Computed properties of WMoN2 (Pmma)

The starting structure is that of MoN (P6_3/mmc), with 1/2 of the Mo replaced by W in one ordered arrangement.

PBE: plane-wave DFT (VASP), gave the structure
PET-OMat-S: machine-learned potential, relaxed for itself

Computing times, on virtual CPUs of a shared server
Method | k-points | One run
PBE (VASP) | 7×14×8 | 4 min on 1 CPU
PET-OMat-S | n/a | under 1 s on 1 CPU
One run is the wall time to compute the 8-atom cell from scratch, at fixed geometry with those k-points, plus any analysis of its bands, orbitals and charges, which differs between methods.

A machine-learned potential finds that this structure, once disturbed, distorts and gains at least 10 meV per atom. The density of states is a broadened average over interpolated bands, and can be 20% or more from the value at the Fermi level itself.

Method | Formation energy (eV/atom) | Volume per atom (Å³) | Bulk modulus (GPa) | Density of states at E_F (states/eV per atom)
PBE | −0.312 | 10.16 | n/a | 0.44
PET-OMat-S | −0.380 | 10.12 | 351 | n/a

It has no band gap in PBE, and the states at the Fermi level are mainly Mo d and W d.

At 0 K, PET-OMat-S finds it unstable, with imaginary vibration at the zone centre (down to 79i cm⁻¹).

The crystal is orthorhombic (Pmma). Its primitive cell in POSCAR format:
WMoN2
1.0
0 -5.744 0
0 0 2.8599
-4.95 0 0
N Mo W
4 2 2
Direct
0.25 0.5 0.1625
0.75 0 0.3291
0.25 0 0.6709
0.75 0.5 0.8375
0 0.5 0.5
0.5 0.5 0.5
0 0 0
0.5 0 0